Relaxed structures: GaScN2

Films of GaScN2 with (11-20) faces were cut to different thicknesses. Each has the bulk's composition, and bare surfaces. Indices refer to the conventional cell of the ordered crystal (R3m). On the cubic axes of the simpler crystal in which Sc and Ga aren't told apart, (11-20) is of the type {110}. The in-plane lattice was held at the bulk's, and all atoms relaxed.

The (11-20) surface of GaScN2 (R3m), 5.0 Å film, relaxed in PBEsol (Quantum ESPRESSO):
12
Lattice="5.7444 -0.0012 0 -1.8981 5.3969 0 0 0 16.3046" pbc="T T F"
Sc 1.035 5.374 6.449
N 2.956 1.979 6.5
N -0.848 4.688 6.601
Ga 4.562 2.857 6.779
Ga 0.028 0 8.152
N -0.072 1.96 8.152
Sc 1.89 2.641 8.152
N 2.011 4.723 8.152
Ga 4.562 2.857 9.526
N -0.848 4.688 9.704
N 2.956 1.979 9.805
Sc 1.035 5.374 9.856

The (11-20) surface of GaScN2 (R3m), 6.6 Å film, relaxed in PBEsol (Quantum ESPRESSO):
16
Lattice="5.7444 -0.0012 0 -1.8981 5.3969 0 0 0 17.957" pbc="T T F"
Sc 1.025 5.389 6.404
N 2.972 1.986 6.526
N -0.836 4.683 6.656
Ga 4.579 2.848 6.885
Ga 5.726 0.006 8.094
Sc 1.912 2.665 8.146
N 1.988 4.733 8.077
N -0.058 1.971 8.182
N -1.007 4.669 9.775
Sc 0.963 5.363 9.811
N 2.937 2.034 9.88
Ga 4.777 2.705 9.863
Ga 5.528 0.15 11.072
N 0.113 1.984 11.301
N 2.023 4.684 11.431
Sc 1.974 2.69 11.553

The (11-20) surface of GaScN2 (R3m), 8.3 Å film, relaxed in PBEsol (Quantum ESPRESSO):
20
Lattice="5.7444 -0.0012 0 -1.8981 5.3969 0 0 0 19.6093" pbc="T T F"
Sc 1.041 5.392 6.4
N 2.995 1.993 6.48
N -0.817 4.699 6.686
Ga 4.584 2.864 6.877
Sc 1.897 2.665 8.082
N 1.996 4.732 8.082
N -0.07 1.97 8.205
Ga 3.843 5.391 8.167
N 2.882 2.038 9.805
Ga 4.73 2.692 9.805
N -1.016 4.685 9.805
Sc 0.991 5.37 9.805
N -0.07 1.97 11.404
Ga 3.843 5.391 11.442
Sc 1.897 2.665 11.528
N 1.996 4.732 11.527
Ga 4.584 2.864 12.732
N -0.817 4.699 12.924
N 2.995 1.993 13.129
Sc 1.041 5.392 13.209

The (11-20) surface of GaScN2 (R3m), 9.9 Å film, relaxed in PBEsol (Quantum ESPRESSO):
24
Lattice="5.7444 -0.0012 0 -1.8981 5.3969 0 0 0 21.2616" pbc="T T F"
Sc 2.952 0 6.382
N 3.014 1.995 6.483
N -0.795 4.704 6.716
Ga 4.597 2.868 6.908
Sc 1.903 2.669 8.076
N 2.016 4.731 8.05
Ga -0.001 0.006 8.174
N -0.063 1.978 8.235
Sc 0.967 5.373 9.744
N 2.878 2.038 9.805
N -1.03 4.679 9.83
Ga 4.73 2.683 9.866
N -0.081 1.981 11.432
Ga 3.781 5.382 11.395
Sc 1.916 2.674 11.517
N 1.929 4.736 11.456
N -1.012 4.677 13.027
Ga -0.95 2.705 13.087
N 2.965 2.032 13.211
Sc 0.954 5.367 13.185
Ga 5.547 0.169 14.354
N 0.154 2.006 14.546
N 2.065 4.694 14.779
Sc 2.003 2.699 14.88
